CsKC8N6 (Cm)

CsKC8N6 was modelled from KC4N3 (P-1) by replacing 50% of the K by Cs in an ordered pattern.

We optimised the atoms and lattice with plane-wave r2SCAN in our DFT code, keeping the symmetry. We then ran the hybrid HSE06 (Quantum ESPRESSO) on the result.

Computing times, on virtual CPUs of a shared AMD EPYC server
Method | k-points | One run
r2SCAN (our DFT code) | 6×3×3 | 99 s on 1 CPU
SCAN (VASP) | 6×3×3 | not given
mTASK (VASP) | 6×3×3 | not given
TPSSh (VASP) | 4×2×2 | not given
HSE06 (Quantum ESPRESSO) | 4×2×2 | not given
One run is the wall time to compute the 16-atom cell from scratch, at fixed geometry with those k-points, plus any analysis of its bands, orbitals and charges, which differs between methods.

An atom moved by 1.3 Å as the cell relaxed, so its bonds may not be those that it was built with. The cell's proportions changed by 24% as it relaxed. Relaxed with PBEsol (GPAW) in place of PBEsol (our DFT code), this cell has proportions that differ by 2%, so its geometry is uncertain. The formation energy's elemental references include diamond-cubic C.

The crystal is monoclinic (Cm). Its primitive cell in extended XYZ format, in Å:
16
Lattice="0.7394 -0.2184 4.0072 2.5374 -8.9014 0.6915 9.4323 -0.29 0.7545" pbc="T T T"
C 7.524 -0.733 1.561
C 5.226 -8.529 4.145
C 8.403 -2.973 1.278
C 4.148 -6.447 3.519
C 7.463 -2.103 1.832
C 5.292 -7.242 3.597
C 6.503 -6.791 3.064
C 6.406 -2.599 2.605
N 10.088 -8.49 2.04
N 2.658 -0.7 3.902
N 9.928 -3.917 4.824
N 3.194 -5.783 3.454
N 7.522 -6.441 2.625
N 5.519 -2.986 3.249
Cs 2.68 -3.058 1.655
K 9.859 -6.703 4.284

Property | Method and value
Band gap (eV) | r2SCAN gives 4.20, HSE06 gives 5.11
Formation energy (eV/atom) | r2SCAN gives 0.034
Volume per atom (Å³) | r2SCAN gives 20.48
Mean static permittivity | r2SCAN gives 3.8

In r2SCAN the gap is nearly direct; the valence edge is mainly N p and C p; the conduction edge is mainly C p and N p. In GPAW, PBEsol gives a volume per atom of 20.25 Å³ (while in our DFT code it gives 20.89 Å³). Local-orbital AM05 in the program SIESTA disagrees on the formation energy, giving 0.197 eV/atom.

At 0 K, r2SCAN finds no imaginary vibration at the zone centre. In r2SCAN it is unstable against its elements.